Relaxed structures: In7AlSb8

One point defect at a time was put into In7AlSb8: Al-on-In antisite (site 2 of 4); Sb vacancy (site 4 of 4); In interstitial. The perfect cell has 32 atoms. Its lattice was held, and the atoms relaxed.

In7AlSb8 (Amm2), relaxed in r2SCAN+rVV10:
{"group": "Amm2", "cell": {"a": 9.157, "b": 9.16, "c": 12.925}, "sites": [["Al", "2b", 0.5, 0, 0.5004], ["In", "2a", 0, 0, 0.5002], ["In", "2a", 0, 0, 0.9996], ["In", "2b", 0.5, 0, 0.9996], ["In", "8f", 0.2537, 0.2493, 0.75], ["Sb", "4c", 0.25, 0, 0.1251], ["Sb", "4c", 0.2604, 0, 0.6208], ["Sb", "4d", 0, 0.2491, 0.8731], ["Sb", "4e", 0.5, 0.2405, 0.3811]]}

A neutral Al-on-In antisite (site 2 of 4) in In7AlSb8 (Amm2), 32-atom cell, relaxed in r2SCAN:
{"group": "Imm2", "cell": {"a": 9.209, "b": 18.41, "c": 12.983}, "sites": [["Al", "2b", 0, 0.5, 0.0009], ["Al", "4d", 0, 0.2505, 0.4999], ["In", "2a", 0, 0, 0.5], ["In", "2a", 0, 0, 0.9997], ["In", "2b", 0, 0.5, 0.4999], ["In", "4d", 0, 0.2497, 0.9999], ["In", "8e", 0.2476, 0.374, 0.2474], ["In", "8e", 0.2482, 0.3741, 0.7527], ["Sb", "4c", 0.2396, 0.5, 0.1206], ["Sb", "4c", 0.2489, 0, 0.1271], ["Sb", "4d", 0, 0.1247, 0.872], ["Sb", "4d", 0, 0.1305, 0.3798], ["Sb", "4d", 0, 0.3699, 0.3787], ["Sb", "4d", 0, 0.38, 0.8821], ["Sb", "8e", 0.2401, 0.2513, 0.6198]]}

A neutral Al-on-In antisite (site 2 of 4) in In7AlSb8 (Amm2), 32-atom cell, relaxed in PBEsol:
{"group": "Imm2", "cell": {"a": 9.176, "b": 18.294, "c": 12.934}, "sites": [["Al", "2a", 0, 0, 0.001], ["Al", "4d", 0, 0.2496, 0.5001], ["In", "2a", 0, 0, 0.5], ["In", "2b", 0, 0.5, 0.5001], ["In", "2b", 0, 0.5, 0.9999], ["In", "4d", 0, 0.2504, 0.0001], ["In", "8e", 0.2476, 0.126, 0.2476], ["In", "8e", 0.2482, 0.1259, 0.7528], ["Sb", "4c", 0.2401, 0, 0.1205], ["Sb", "4c", 0.249, 0.5, 0.1269], ["Sb", "4d", 0, 0.1202, 0.8818], ["Sb", "4d", 0, 0.1299, 0.3784], ["Sb", "4d", 0, 0.3697, 0.3795], ["Sb", "4d", 0, 0.3753, 0.8718], ["Sb", "8e", 0.2405, 0.2487, 0.6198]]}

A neutral Al-on-In antisite (site 2 of 4) in In7AlSb8 (Amm2), 32-atom cell, relaxed in r2SCAN+rVV10:
{"group": "Imm2", "cell": {"a": 9.16, "b": 18.314, "c": 12.925}, "sites": [["Al", "2b", 0, 0.5, 0.0008], ["Al", "4d", 0, 0.2504, 0.4999], ["In", "2a", 0, 0, 0.4999], ["In", "2a", 0, 0, 0.9996], ["In", "2b", 0, 0.5, 0.4998], ["In", "4d", 0, 0.2496, 0], ["In", "8e", 0.2475, 0.374, 0.2474], ["In", "8e", 0.2482, 0.3741, 0.7527], ["Sb", "4c", 0.2397, 0.5, 0.1206], ["Sb", "4c", 0.249, 0, 0.1271], ["Sb", "4d", 0, 0.1247, 0.8719], ["Sb", "4d", 0, 0.1305, 0.3797], ["Sb", "4d", 0, 0.37, 0.3786], ["Sb", "4d", 0, 0.3799, 0.8822], ["Sb", "8e", 0.2402, 0.2513, 0.6199]]}

A neutral Sb vacancy (site 4 of 4) in In7AlSb8 (Amm2), 32-atom cell, relaxed in r2SCAN:
31
Lattice="0 -9.2086 0 9.2052 -4.6043 6.4914 -9.2052 -4.6043 6.4914" pbc="T T T"
Sb -2.281 -9.209 1.655
Sb -2.254 -4.604 1.715
In 2.228 -11.471 3.279
In 2.228 -6.946 3.279
In -2.325 -11.441 3.38
In -2.325 -6.976 3.38
Sb -4.777 -11.47 4.816
Sb -4.777 -6.947 4.816
Sb 4.563 -11.447 4.962
Sb 0.017 -11.341 5.043
Sb 0.017 -7.076 5.043
Sb 4.563 -6.97 4.962
Al 5.118 -9.209 6.273
Al -4.663 -9.209 6.377
In -4.6 -4.604 6.436
In 0.023 -4.604 6.397
In -9.12 -9.209 6.459
In 4.587 -13.813 6.58
In 0.458 -9.209 7.144
Sb -2.393 -9.209 7.99
Sb -6.907 -13.813 8.084
Sb -2.299 -13.813 8.072
Sb 2.245 -13.813 8.128
Sb -6.777 -9.209 8.113
In 2.144 -11.259 9.423
In 2.144 -7.158 9.423
In -2.384 -11.492 9.695
In -2.384 -6.925 9.695
Sb -0.029 -16.132 11.29
Sb -0.029 -11.494 11.29
In -0.021 -9.209 12.952

A neutral Sb vacancy (site 4 of 4) in In7AlSb8 (Amm2), 32-atom cell, relaxed in PBEsol:
31
Lattice="0 -9.1762 0 9.1471 -4.5881 6.4668 -9.1471 -4.5881 6.4668" pbc="T T T"
Sb -2.271 -9.176 1.654
Sb -2.215 -4.588 1.72
In 2.209 -11.427 3.268
In 2.209 -6.925 3.268
In -2.311 -11.401 3.374
In -2.311 -6.952 3.374
Sb -4.769 -11.439 4.783
Sb -4.769 -6.913 4.783
Sb 4.529 -11.415 4.946
Sb 4.529 -6.937 4.946
Sb 0.017 -11.289 5.043
Sb 0.017 -7.063 5.043
Al -4.634 -9.176 6.334
Al 5.072 -9.176 6.27
In -9.053 -9.176 6.419
In -4.564 -4.588 6.407
In 0.044 -4.588 6.379
In 4.537 -13.764 6.568
In 0.475 -9.176 7.135
Sb -6.863 -13.764 8.049
Sb -2.275 -13.764 8.041
Sb -2.37 -9.176 7.953
Sb 2.226 -13.764 8.143
Sb -6.731 -9.176 8.088
In 2.126 -11.163 9.347
In 2.126 -7.189 9.347
In -2.372 -11.452 9.659
In -2.372 -6.9 9.659
Sb -0.016 -16.08 11.235
Sb -0.016 -11.449 11.235
In -0.028 -9.176 12.899

A neutral Sb vacancy (site 4 of 4) in In7AlSb8 (Amm2), 32-atom cell, relaxed in r2SCAN+rVV10:
31
Lattice="0 -9.1603 0 9.1568 -4.5802 6.4627 -9.1568 -4.5802 6.4627" pbc="T T T"
Sb -2.269 -9.16 1.648
Sb -2.221 -4.58 1.718
In 2.215 -11.408 3.267
In 2.215 -6.913 3.267
In -2.309 -11.378 3.373
In -2.309 -6.943 3.373
Sb -4.769 -11.417 4.777
Sb -4.769 -6.903 4.777
Sb 4.533 -11.387 4.951
Sb 0.021 -11.273 5.036
Sb 0.021 -7.047 5.036
Sb 4.533 -6.933 4.951
Al -4.643 -9.16 6.33
Al 5.08 -9.16 6.273
In -9.06 -9.16 6.419
In -4.573 -4.58 6.401
In 0.035 -4.58 6.378
In 4.549 -13.741 6.563
In 0.474 -9.16 7.131
Sb -2.377 -9.16 7.946
Sb -6.869 -13.741 8.044
Sb -2.287 -13.741 8.036
Sb 2.23 -13.741 8.123
Sb -6.734 -9.16 8.081
In 2.126 -11.155 9.343
In 2.126 -7.166 9.343
In -2.378 -11.431 9.656
In -2.378 -6.89 9.656
Sb -0.02 -16.051 11.228
Sb -0.02 -11.43 11.228
In -0.023 -9.16 12.891

A neutral In interstitial in In7AlSb8 (Amm2), 32-atom cell, relaxed in r2SCAN:
33
Lattice="0 -9.2086 0 9.2052 -4.6043 6.4914 -9.2052 -4.6043 6.4914" pbc="T T T"
In -2.39 -2.373 3.081
In 2.39 -2.373 3.081
In -2.346 -6.956 3.179
In 2.346 -6.956 3.179
Sb 0 -11.587 4.559
Sb 0 -6.963 4.752
Sb -4.579 -7.076 4.905
Sb 4.579 -7.076 4.905
Sb -4.449 -11.493 4.996
Sb 4.449 -11.493 4.996
In 0 -9.419 6.32
In 0 -4.529 6.313
Al -4.571 -9.258 6.469
Al 4.571 -9.258 6.469
In -4.57 -4.71 6.454
In 4.57 -4.71 6.454
Sb -6.887 -13.851 8.032
Sb 6.887 -13.851 8.032
Sb -6.783 -9.293 7.973
Sb -2.401 -9.293 8.041
Sb 2.401 -9.293 8.041
Sb 6.783 -9.293 7.973
Sb -2.29 -13.876 8.099
Sb 2.29 -13.876 8.099
In 0 -6.993 8.107
In -2.35 -11.573 9.726
In 2.35 -11.573 9.726
In -2.501 -6.986 9.846
In 2.501 -6.986 9.846
Sb 0 -16.183 11.348
Sb 0 -11.576 11.289
In 0 -9.302 12.932
In 0 -13.853 12.958

A neutral In interstitial in In7AlSb8 (Amm2), 32-atom cell, relaxed in PBEsol:
33
Lattice="0 -9.1762 0 9.1471 -4.5881 6.4668 -9.1471 -4.5881 6.4668" pbc="T T T"
In -2.382 -2.365 3.052
In 2.382 -2.365 3.052
In -2.326 -6.931 3.175
In 2.326 -6.931 3.175
Sb 0 -11.549 4.518
Sb 0 -6.942 4.756
Sb -4.555 -7.047 4.883
Sb 4.555 -7.047 4.883
Sb -4.403 -11.457 4.988
Sb 4.403 -11.457 4.988
In 0 -9.402 6.288
In 0 -4.501 6.285
Al -4.535 -9.221 6.446
Al 4.535 -9.221 6.446
In -4.537 -4.698 6.433
In 4.537 -4.698 6.433
Sb -6.744 -9.269 7.943
Sb 6.744 -9.269 7.943
Sb -6.845 -13.794 8.002
Sb 6.845 -13.794 8.002
Sb -2.37 -9.249 8.015
Sb 2.37 -9.249 8.015
Sb -2.268 -13.834 8.074
Sb 2.268 -13.834 8.074
In 0 -6.968 8.073
In -2.332 -11.53 9.681
In 2.332 -11.53 9.681
In -2.494 -16.136 9.821
In 2.494 -16.136 9.821
Sb 0 -11.538 11.247
Sb 0 -16.126 11.298
In 0 -13.808 12.903
In 0 -9.269 12.876

A neutral In interstitial in In7AlSb8 (Amm2), 32-atom cell, relaxed in r2SCAN+rVV10:
33
Lattice="0 -9.1603 0 9.1568 -4.5802 6.4627 -9.1568 -4.5802 6.4627" pbc="T T T"
In -2.382 -2.36 3.055
In 2.382 -2.36 3.055
In -2.33 -6.918 3.169
In 2.33 -6.918 3.169
Sb 0 -11.527 4.52
Sb 0 -6.928 4.74
Sb -4.554 -7.04 4.883
Sb 4.554 -7.04 4.883
Sb -4.412 -11.433 4.978
Sb 4.412 -11.433 4.978
In 0 -9.382 6.29
In 0 -4.495 6.283
Al -4.541 -9.209 6.442
Al 4.541 -9.209 6.442
In -4.541 -4.687 6.425
In 4.541 -4.687 6.425
Sb -6.746 -9.249 7.935
Sb 6.746 -9.249 7.935
Sb -6.849 -13.772 7.993
Sb 6.849 -13.772 7.993
Sb -2.382 -9.242 8.01
Sb 2.382 -9.242 8.01
Sb -2.274 -13.806 8.067
Sb 2.274 -13.806 8.067
In 0 -6.957 8.072
In -2.338 -11.512 9.683
In 2.338 -11.512 9.683
In -2.494 -16.11 9.813
In 2.494 -16.11 9.813
Sb 0 -11.516 11.239
Sb 0 -16.096 11.296
In 0 -13.781 12.902
In 0 -9.253 12.873
